Relaxed structures: NaO2Br

Films of NaO2Br with (010) faces were cut to different thicknesses. Each has the bulk's composition, and bare surfaces. The in-plane lattice was held at the bulk's, and all atoms relaxed.

NaO2Br (P21/c), relaxed in HSE06:
{"group": "P2_1/c", "cell": {"a": 4.397, "b": 11.3, "c": 6.508, "beta": 117.31}, "sites": [["Br", "4e", 0.3644, 0.0789, 0.7007], ["Na", "4e", 0.1089, 0.1529, 0.0959], ["O", "4e", 0.2326, 0.5418, 0.7556], ["O", "4e", 0.4314, 0.1956, 0.8875]]}

The (010) surface of NaO2Br (P21/c), 5.7 Å film, relaxed in HSE06:
8
Lattice="4.4029 0.0092 0 -1.426 5.7947 0 0 0 17.4176" pbc="T T F"
O 0.577 5.459 6.767
Na 4.166 0.445 7.119
Br 0.357 4.025 7.692
O 3.143 4.223 8.262
O -0.166 1.581 9.156
Br 2.62 1.779 9.725
Na -1.189 5.359 10.299
O 2.4 0.345 10.651

The (010) surface of NaO2Br (P21/c), 5.7 Å film, relaxed in PBEsol:
8
Lattice="4.2244 0.0006 0 -1.3789 5.576 0 0 0 17.4176" pbc="T T F"
O 0.505 5.233 6.712
Na 3.981 0.498 7.106
Br 0.337 3.823 7.716
O 2.871 3.986 8.237
O -0.025 1.59 9.181
Br 2.509 1.754 9.701
Na -1.136 5.078 10.312
O 2.341 0.343 10.706

The (010) surface of NaO2Br (P21/c), 5.7 Å film, relaxed in r2SCAN:
8
Lattice="4.3317 0.0351 0 -1.3683 5.5464 0 0 0 17.4176" pbc="T T F"
O 0.58 5.303 6.726
Na 4.083 0.567 7.108
Br 0.385 3.872 7.685
O 3.048 4.051 8.194
O -0.084 1.531 9.223
Br 2.578 1.71 9.733
Na -1.119 5.015 10.31
O 2.383 0.278 10.692

The (010) surface of NaO2Br (P21/c), 11.3 Å film, relaxed in HSE06:
16
Lattice="4.4029 0.0092 0 -1.426 5.7947 0 0 0 23.0902" pbc="T T F"
O 0.621 5.439 6.715
Na 4.208 0.426 7.108
Br 0.411 4.038 7.689
O 3.189 4.211 8.232
O -0.211 1.474 9.174
Br 2.563 1.777 9.635
Na -1.165 5.21 10.428
O 2.291 0.641 10.904
O -0.624 3.533 12.186
Na 1.75 2.318 12.662
Br -0.351 4.669 13.455
O 1.278 4.376 13.916
O 1.7 1.309 14.858
Br 3.325 1.145 15.401
Na 1.294 3.318 15.982
O 3.535 2.546 16.375

The (010) surface of NaO2Br (P21/c), 11.3 Å film, relaxed in PBEsol:
16
Lattice="4.2244 0.0006 0 -1.3789 5.576 0 0 0 23.0902" pbc="T T F"
O 0.526 5.217 6.671
Na 4.002 0.482 7.089
Br 0.357 3.835 7.713
O 2.892 3.987 8.221
O -0.044 1.523 9.177
Br 2.493 1.752 9.644
Na -1.136 4.96 10.435
O 2.292 0.55 10.899
O -0.51 3.338 12.191
Na 1.666 2.172 12.655
Br -0.308 4.54 13.446
O 1.379 4.311 13.914
O 1.469 1.199 14.869
Br 3.159 1.047 15.377
Na 1.2 3.27 16.001
O 3.328 2.429 16.419

The (010) surface of NaO2Br (P21/c), 11.3 Å film, relaxed in r2SCAN:
16
Lattice="4.3317 0.0351 0 -1.3683 5.5464 0 0 0 23.0902" pbc="T T F"
O 0.608 5.275 6.699
Na 4.112 0.539 7.099
Br 0.419 3.881 7.713
O 3.077 4.043 8.201
O -0.109 1.452 9.226
Br 2.55 1.708 9.661
Na -1.122 4.908 10.439
O 2.318 0.519 10.915
O -0.532 3.275 12.175
Na 1.728 2.152 12.651
Br -0.3 4.463 13.429
O 1.373 4.243 13.864
O 1.596 1.252 14.889
Br 3.269 1.126 15.377
Na 1.262 3.295 15.992
O 3.458 2.52 16.391

The (010) surface of NaO2Br (P21/c), 17.0 Å film, relaxed in HSE06:
24
Lattice="4.4029 0.0092 0 -1.426 5.7947 0 0 0 28.7628" pbc="T T F"
O 0.572 5.453 6.735
Na 4.159 0.44 7.127
Br 0.36 4.052 7.709
O 3.138 4.225 8.25
O -0.266 1.487 9.194
Br 2.507 1.788 9.652
Na -1.221 5.228 10.447
O 2.234 0.654 10.923
O -0.681 3.556 12.173
Na 1.688 2.349 12.657
Br -0.418 4.635 13.493
O 1.224 4.382 13.913
O 1.753 1.422 14.85
Br 3.394 1.169 15.27
Na 1.288 3.455 16.105
O 3.658 2.248 16.589
O 0.743 5.15 17.84
Na 4.198 0.576 18.316
Br 0.47 4.016 19.111
O 3.243 4.317 19.569
O -0.162 1.579 20.512
Br 2.617 1.752 21.054
Na -1.182 5.364 21.636
O 2.405 0.351 22.028

The (010) surface of NaO2Br (P21/c), 17.0 Å film, relaxed in PBEsol:
24
Lattice="4.2244 0.0006 0 -1.3789 5.576 0 0 0 28.7628" pbc="T T F"
O 0.501 5.235 6.671
Na 3.977 0.5 7.088
Br 0.332 3.854 7.713
O 2.866 4.005 8.22
O -0.072 1.539 9.176
Br 2.465 1.768 9.642
Na -1.165 4.98 10.433
O 2.264 0.566 10.898
O -0.545 3.358 12.169
Na 1.634 2.195 12.642
Br -0.339 4.523 13.458
O 1.346 4.307 13.91
O 1.499 1.269 14.852
Br 3.185 1.053 15.305
Na 1.211 3.382 16.12
O 3.39 2.218 16.594
O 0.582 5.011 17.865
Na 4.01 0.597 18.329
Br 0.38 3.809 19.12
O 2.917 4.037 19.587
O -0.021 1.572 20.542
Br 2.514 1.722 21.05
Na -1.131 5.076 21.675
O 2.345 0.341 22.092

The (010) surface of NaO2Br (P21/c), 17.0 Å film, relaxed in r2SCAN:
24
Lattice="4.3317 0.0351 0 -1.3683 5.5464 0 0 0 28.7628" pbc="T T F"
O 0.573 5.292 6.724
Na 4.078 0.556 7.123
Br 0.384 3.9 7.741
O 3.042 4.061 8.227
O -0.146 1.469 9.251
Br 2.513 1.722 9.684
Na -1.16 4.927 10.467
O 2.28 0.534 10.938
O -0.57 3.296 12.183
Na 1.685 2.182 12.654
Br -0.338 4.448 13.471
O 1.339 4.253 13.88
O 1.625 1.329 14.883
Br 3.301 1.134 15.292
Na 1.278 3.399 16.109
O 3.533 2.286 16.58
O 0.683 5.047 17.825
Na 4.123 0.655 18.296
Br 0.451 3.859 19.079
O 3.109 4.112 19.512
O -0.079 1.521 20.536
Br 2.58 1.682 21.022
Na -1.114 5.026 21.64
O 2.39 0.29 22.039
